Relaxed structures: GeSiC2

Films of GeSiC2 with (11-20) faces were cut to different thicknesses. Each has the bulk's composition, and bare surfaces. The in-plane lattice was held at the bulk's, and all atoms relaxed.

The (11-20) surface of GeSiC2 (R3m), 4.8 Å film, relaxed in PBE (GPAW):
12
Lattice="5.73 -0.0002 0 -1.7631 5.2157 0 0 0 16.1786" pbc="T T F"
Ge 1.455 5.156 6.133
C 3.255 1.954 6.633
C 4.395 2.662 6.618
Si -0.822 4.434 6.863
C 5.355 0.027 8.089
Si -0.267 1.946 8.089
Ge 2.017 2.702 8.089
C 2.225 4.726 8.089
Si -0.822 4.434 9.316
C 3.255 1.954 9.545
C 4.395 2.662 9.561
Ge 1.455 5.156 10.045

The (11-20) surface of GeSiC2 (R3m), 6.4 Å film, relaxed in PBE (GPAW):
16
Lattice="5.73 -0.0002 0 -1.7631 5.2157 0 0 0 17.7678" pbc="T T F"
Ge 1.479 5.112 6.273
Si -1.18 4.631 6.452
C 3.391 1.906 6.627
C 4.472 2.693 6.647
Si -0.199 1.916 8.067
Ge 2.11 2.615 8.061
C 2.307 4.62 8.129
C 3.708 5.193 8.158
C 3.189 2.012 9.639
C 4.589 2.585 9.61
Ge 2.992 0.007 9.707
Si -1.08 4.523 9.701
C 5.353 0.085 11.121
C 2.51 4.514 11.141
Si -0.299 2.023 11.316
Ge 2.361 2.505 11.495

The (11-20) surface of GeSiC2 (R3m), 7.9 Å film, relaxed in PBE (GPAW):
20
Lattice="5.73 -0.0002 0 -1.7631 5.2157 0 0 0 19.3571" pbc="T T F"
Ge 1.504 5.136 6.243
Si -1.174 4.617 6.442
C 3.414 1.895 6.664
C 4.488 2.709 6.689
Ge 2.113 2.622 8.049
Si -0.202 1.904 8.091
C 2.293 4.619 8.092
C 3.715 5.19 8.139
Ge 2.997 0.008 9.679
C 3.174 2.012 9.679
C 4.591 2.57 9.679
Si -1.081 4.523 9.679
C 3.715 5.19 11.218
Si -0.202 1.904 11.267
Ge 2.113 2.622 11.309
C 2.293 4.619 11.265
C 3.414 1.895 12.693
C 4.488 2.709 12.668
Si -1.174 4.617 12.915
Ge 1.504 5.136 13.114

The (11-20) surface of GeSiC2 (R3m), 9.5 Å film, relaxed in PBE (GPAW):
24
Lattice="5.73 -0.0002 0 -1.7631 5.2157 0 0 0 20.9464" pbc="T T F"
Ge 1.502 5.131 6.256
Si -1.173 4.643 6.457
C 3.435 1.897 6.657
C 4.495 2.72 6.678
Ge 2.12 2.611 8.035
Si -0.196 1.905 8.083
C 2.297 4.612 8.099
C 3.723 5.192 8.168
Ge 3.001 0.009 9.673
C 3.168 2.008 9.653
C 4.605 2.567 9.663
Si -1.082 4.516 9.699
Si -0.2 1.908 11.247
Ge 2.119 2.617 11.273
C 2.286 4.616 11.293
C 3.723 5.175 11.284
C 3.178 2.005 12.847
C 4.604 2.584 12.778
Ge 3.002 0.004 12.912
Si -1.078 4.513 12.863
C 5.377 0.112 14.269
C 2.554 4.505 14.289
Si -0.291 2.035 14.489
Ge 2.383 2.523 14.69
